Crystal record: Ga2AlC2 (I4/mmm)

This crystal was modelled from Ga2BC2 (I4/mmm; itself made from Sc2BC2 by substitution) by replacing B by Al.

Method
The geometry is from PBEsol (420 eV cutoff) under symmetry constraints. Values from the machine-learned potential MACE-MPA-0 follow a separate relaxation.

Computing times, on virtual CPUs of a shared Intel Xeon (Granite Rapids) server
Method | k-points | One run
PBEsol | 11×11×11 | 27 s on 1 CPU
MACE-MPA-0 | n/a | under 1 s on 1 CPU
One run is the wall time to compute the 5-atom cell from scratch, at fixed geometry with those k-points, plus any analysis of its bands, orbitals and charges, which differs between methods.

The cell's proportions changed by 31% as it relaxed. A machine-learned potential finds that this structure, once disturbed, distorts and gains at least 336 meV per atom. The density of states is a broadened average over interpolated bands, and can be 20% or more from the value at the Fermi level itself. The formation energy's elemental references include diamond-cubic C.

Structure
data_Ga2AlC2
_symmetry_space_group_name_H-M 'I4/mmm'
_symmetry_Int_Tables_number 139
_cell_length_a 3.084
_cell_length_b 3.084
_cell_length_c 12.56
_cell_angle_alpha 90
_cell_angle_beta 90
_cell_angle_gamma 90
loop_
_atom_site_label
_atom_site_fract_x
_atom_site_fract_y
_atom_site_fract_z
Al1 0 0 0
C1 0 0 0.1557
Ga1 0 0 0.3318

Properties
Property | PBEsol | MACE-MPA-0
Formation energy (eV/atom) | 0.787 | 0.753
Volume per atom (Å³) | 11.95 | 12.83
Bulk modulus (GPa) | n/a | 113
Density of states at E_F (states/eV per atom) | 0.33 | n/a
Highest phonon at Γ (cm⁻¹) | 687 | 778

It has no band gap in PBEsol.

Stability
At 0 K, PBEsol finds it unstable, with imaginary vibration at the zone centre (down to 64i cm⁻¹). In PBEsol it is unstable against its elements.